Relaxed structures: WGe2

Films of WGe2 with (101) faces were cut to different thicknesses. Each has the bulk's composition, and bare surfaces. The in-plane lattice was held at the bulk's, and all atoms relaxed.

The (101) surface of WGe2 (I4/mmm), 6.1 Å film, relaxed in r2SCAN:
6
Lattice="4.7183 -0.0086 0 -1.1641 3.1119 0 0 0 18.1317" pbc="T T F"
Ge -0.064 1.75 6.53
W 2.366 2.659 7.633
Ge 1.23 0.46 8.486
Ge 3.569 1.335 9.645
W 1.269 2.249 10.499
Ge 0.145 0.054 11.602

The (101) surface of WGe2 (I4/mmm), 6.1 Å film, relaxed in PBEsol:
6
Lattice="4.716 0 0 -1.1579 3.0953 0 0 0 18.1317" pbc="T T F"
Ge -0.059 1.742 6.54
W 2.365 2.649 7.634
Ge 1.226 0.459 8.495
Ge 3.574 1.337 9.637
W 1.277 2.242 10.498
Ge 0.144 0.054 11.592

The (101) surface of WGe2 (I4/mmm), 6.1 Å film, relaxed in r2SCAN+SOC:
6
Lattice="4.7193 -0.0084 0 -1.1642 3.1122 0 0 0 18.1317" pbc="T T F"
Ge -0.064 1.75 6.519
W 2.372 2.661 7.637
Ge 1.23 0.46 8.48
Ge 3.571 1.336 9.651
W 1.264 2.247 10.495
Ge 0.145 0.054 11.613

The (101) surface of WGe2 (I4/mmm), 9.2 Å film, relaxed in r2SCAN:
9
Lattice="4.7183 -0.0086 0 -1.1641 3.1119 0 0 0 21.1965" pbc="T T F"
Ge -0.084 1.742 6.515
W 2.37 2.66 7.654
Ge 1.225 0.458 8.468
Ge 3.559 1.331 9.57
W 1.239 2.237 10.598
Ge 0.083 0.031 11.627
Ge 2.417 0.904 12.728
W 0.108 1.814 13.542
Ge 2.561 2.732 14.681

The (101) surface of WGe2 (I4/mmm), 9.2 Å film, relaxed in PBEsol:
9
Lattice="4.716 0 0 -1.1579 3.0953 0 0 0 21.1965" pbc="T T F"
Ge -0.081 1.734 6.533
W 2.366 2.649 7.659
Ge 1.22 0.456 8.485
Ge 3.56 1.332 9.576
W 1.242 2.229 10.598
Ge 0.083 0.031 11.62
Ge 2.423 0.906 12.711
W 0.118 1.808 13.537
Ge 2.565 2.724 14.663

The (101) surface of WGe2 (I4/mmm), 9.2 Å film, relaxed in r2SCAN+SOC:
9
Lattice="4.7193 -0.0084 0 -1.1642 3.1122 0 0 0 21.1965" pbc="T T F"
Ge -0.083 1.743 6.506
W 2.372 2.661 7.655
Ge 1.224 0.458 8.463
Ge 3.559 1.331 9.57
W 1.239 2.237 10.598
Ge 0.083 0.031 11.626
Ge 2.419 0.905 12.734
W 0.106 1.814 13.542
Ge 2.562 2.732 14.69

The (101) surface of WGe2 (I4/mmm), 12.3 Å film, relaxed in r2SCAN:
12
Lattice="4.7183 -0.0086 0 -1.1641 3.1119 0 0 0 24.2613" pbc="T T F"
Ge -0.084 1.742 6.503
W 2.369 2.66 7.643
Ge 1.221 0.457 8.452
Ge 3.552 1.329 9.556
W 1.226 2.233 10.627
Ge 0.079 0.03 11.622
Ge 2.405 0.9 12.639
W 0.093 1.809 13.634
Ge 2.486 2.704 14.705
Ge 1.263 0.472 15.809
W 3.669 1.373 16.618
Ge 1.404 2.299 17.758

The (101) surface of WGe2 (I4/mmm), 12.3 Å film, relaxed in PBEsol:
12
Lattice="4.716 0 0 -1.1579 3.0953 0 0 0 24.2613" pbc="T T F"
Ge -0.086 1.732 6.528
W 2.361 2.647 7.655
Ge 1.212 0.453 8.478
Ge 3.55 1.328 9.57
W 1.228 2.224 10.63
Ge 0.076 0.028 11.623
Ge 2.408 0.901 12.638
W 0.099 1.801 13.631
Ge 2.493 2.697 14.691
Ge 1.273 0.476 15.784
W 3.682 1.377 16.606
Ge 1.413 2.293 17.733

The (101) surface of WGe2 (I4/mmm), 12.3 Å film, relaxed in r2SCAN+SOC:
12
Lattice="4.7193 -0.0084 0 -1.1642 3.1122 0 0 0 24.2613" pbc="T T F"
Ge -0.082 1.743 6.494
W 2.372 2.661 7.643
Ge 1.221 0.457 8.446
Ge 3.554 1.33 9.556
W 1.228 2.233 10.626
Ge 0.08 0.03 11.622
Ge 2.405 0.9 12.639
W 0.093 1.809 13.635
Ge 2.485 2.704 14.705
Ge 1.264 0.473 15.815
W 3.668 1.372 16.619
Ge 1.403 2.299 17.767

The (101) surface of WGe2 (I4/mmm), 15.3 Å film, relaxed in r2SCAN:
15
Lattice="4.7183 -0.0086 0 -1.1641 3.1119 0 0 0 27.3261" pbc="T T F"
Ge -0.084 1.742 6.499
W 2.37 2.66 7.638
Ge 1.221 0.457 8.445
Ge 3.551 1.328 9.552
W 1.224 2.231 10.627
Ge 0.076 0.028 11.616
Ge 2.397 0.897 12.623
W 0.081 1.804 13.663
Ge 2.484 2.703 14.703
Ge 1.25 0.468 15.71
W 3.657 1.368 16.699
Ge 1.33 2.271 17.774
Ge 0.105 0.039 18.881
W 2.51 0.939 19.688
Ge 0.247 1.866 20.827

The (101) surface of WGe2 (I4/mmm), 15.3 Å film, relaxed in PBEsol:
15
Lattice="4.716 0 0 -1.1579 3.0953 0 0 0 27.3261" pbc="T T F"
Ge -0.09 1.731 6.528
W 2.357 2.646 7.656
Ge 1.208 0.452 8.474
Ge 3.544 1.326 9.571
W 1.221 2.221 10.636
Ge 0.069 0.026 11.623
Ge 2.397 0.897 12.629
W 0.084 1.796 13.663
Ge 2.487 2.695 14.697
Ge 1.257 0.47 15.703
W 3.663 1.37 16.69
Ge 1.341 2.266 17.755
Ge 0.119 0.044 18.853
W 2.527 0.945 19.67
Ge 0.258 1.861 20.799

The (101) surface of WGe2 (I4/mmm), 15.3 Å film, relaxed in r2SCAN+SOC:
15
Lattice="4.7193 -0.0084 0 -1.1642 3.1122 0 0 0 27.3261" pbc="T T F"
Ge -0.082 1.743 6.489
W 2.373 2.662 7.637
Ge 1.222 0.457 8.438
Ge 3.553 1.329 9.551
W 1.225 2.232 10.626
Ge 0.077 0.029 11.614
Ge 2.398 0.897 12.623
W 0.081 1.804 13.663
Ge 2.484 2.703 14.703
Ge 1.25 0.467 15.712
W 3.656 1.368 16.7
Ge 1.329 2.271 17.775
Ge 0.105 0.039 18.888
W 2.509 0.939 19.689
Ge 0.244 1.865 20.837
